Crystal record: CsGaTe2 (P-1)

CsGaTe2 was built from CsGaSe2 (P-1) by replacing Se by Te, then relaxing it anew from a structure of space group P-1.

PBEsol: plane-wave DFT (our DFT code), gave the structure
HSE06: hybrid DFT (our DFT code), at the PBEsol geometry
r2SCAN: meta-GGA DFT (our DFT code), relaxed for itself

Computing times, on virtual CPUs of a shared AMD EPYC server
Method | k-points | One run
PBEsol (our DFT code) | 4×4×4 | 53 s on 1 CPU
r2SCAN (our DFT code) | 4×4×4 | 57 s on 1 CPU
DD-RSH-CAM (VASP) | 2×2×2 | not given
HSE06 (our DFT code) | 3×3×3 | 54 s on 2 CPUs
One run is the wall time to compute the 8-atom cell from scratch, at fixed geometry with those k-points, plus any analysis of its bands, orbitals and charges, which differs between methods. One run of DD-RSH-CAM (VASP) leaves out the run for its permittivity. Semilocal runs correct the energies, forces and stresses of HSE06 (our DFT code) for a coarse k-mesh, and a single run's time leaves them out.

Spin-orbit coupling is left out of the properties listed below, though the crystal holds Te. The HSE06 k-mesh is coarse, which can put its gap about 0.05 eV off.

Property | PBEsol | HSE06 | r2SCAN
Band gap (eV) | 1.44 | 2.22 | 1.87
Formation energy (eV/atom) | −0.695 | n/a | −0.885
Volume per atom (Å³) | 39.67 | n/a | 42.50
Mean static permittivity | 9.2 | n/a | 8.1
Bulk modulus (GPa) | n/a | n/a | 11

In PBEsol the gap is indirect; the valence edge is mainly Te p; the conduction edge is mainly Te p and Ga s. The hybrid DD-RSH-CAM in the program VASP disagrees on the band gap, giving 2.82 eV. Local-orbital LDA in the program SIESTA has no result, as its relaxation didn't settle in 14 steps.

At 0 K, PBEsol finds almost no stiffness against one strain, though r2SCAN finds no imaginary vibration at the zone centre. The machine-learned potential PET-OMAD-S relaxes the crystal into a higher symmetry, or very nearly so.

The crystal is triclinic (P-1). Its primitive cell in extended XYZ format, in Å:
8
Lattice="6.8234 -0.0844 0.0134 -1.9396 7.4256 -0.0017 -2.3866 -3.6564 6.2782" pbc="T T T"
Ga 0.725 3.731 0.004
Ga 1.773 -0.046 6.286
Te -0.975 3.654 2.019
Te 3.472 0.03 4.271
Te -0.021 -1.983 6.253
Te 2.518 5.668 0.037
Cs 0.068 -0.038 2.64
Cs 2.429 3.723 3.65